Relaxed structures: Ru2CoNiAl4

One point defect at a time was put into Ru2CoNiAl4: Co vacancy; Ru vacancy (site 2 of 2). The perfect cell has 32 atoms. Its lattice was held, and the atoms relaxed.

Ru2CoNiAl4 (P4/mmm), relaxed in r2SCAN:
{"group": "P4/mmm", "cell": {"a": 4.122, "c": 5.831}, "sites": [["Al", "4i", 0, 0.5, 0.2449], ["Co", "1a", 0, 0, 0], ["Ni", "1d", 0.5, 0.5, 0.5], ["Ru", "1b", 0, 0, 0.5], ["Ru", "1c", 0.5, 0.5, 0]]}

A neutral Co vacancy in Ru2CoNiAl4 (P4/mmm), 32-atom cell, relaxed in r2SCAN:
{"group": "I4/mmm", "cell": {"a": 8.245, "c": 11.662}, "sites": [["Al", "16n", 0, 0.2494, 0.1219], ["Al", "16n", 0, 0.2516, 0.3766], ["Co", "2b", 0, 0, 0.5], ["Co", "4c", 0, 0.5, 0], ["Ni", "8f", 0.25, 0.25, 0.25], ["Ru", "4d", 0, 0.5, 0.25], ["Ru", "4e", 0, 0, 0.2508], ["Ru", "8h", 0.2486, 0.2486, 0.5]]}

A neutral Co vacancy in Ru2CoNiAl4 (P4/mmm), 32-atom cell, relaxed in PBEsol:
{"group": "I4/mmm", "cell": {"a": 8.233, "c": 11.652}, "sites": [["Al", "16n", 0, 0.2486, 0.1217], ["Al", "16n", 0, 0.2517, 0.3764], ["Co", "2b", 0, 0, 0.5], ["Co", "4c", 0, 0.5, 0], ["Ni", "8f", 0.25, 0.25, 0.25], ["Ru", "4d", 0, 0.5, 0.25], ["Ru", "4e", 0, 0, 0.2511], ["Ru", "8h", 0.2483, 0.2483, 0.5]]}

A neutral Ru vacancy (site 2 of 2) in Ru2CoNiAl4 (P4/mmm), 32-atom cell, relaxed in r2SCAN:
{"group": "I4/mmm", "cell": {"a": 8.245, "c": 11.662}, "sites": [["Al", "16n", 0, 0.2436, 0.3805], ["Al", "16n", 0, 0.2507, 0.1229], ["Co", "8h", 0.249, 0.249, 0], ["Ni", "4d", 0, 0.5, 0.25], ["Ni", "4e", 0, 0, 0.2471], ["Ru", "2a", 0, 0, 0], ["Ru", "4c", 0, 0.5, 0], ["Ru", "8f", 0.25, 0.25, 0.25]]}

A neutral Ru vacancy (site 2 of 2) in Ru2CoNiAl4 (P4/mmm), 32-atom cell, relaxed in PBEsol:
{"group": "I4/mmm", "cell": {"a": 8.233, "c": 11.652}, "sites": [["Al", "16n", 0, 0.2434, 0.3805], ["Al", "16n", 0, 0.2508, 0.1231], ["Co", "8h", 0.2489, 0.2489, 0], ["Ni", "4d", 0, 0.5, 0.25], ["Ni", "4e", 0, 0, 0.2469], ["Ru", "2a", 0, 0, 0], ["Ru", "4c", 0, 0.5, 0], ["Ru", "8f", 0.25, 0.25, 0.25]]}
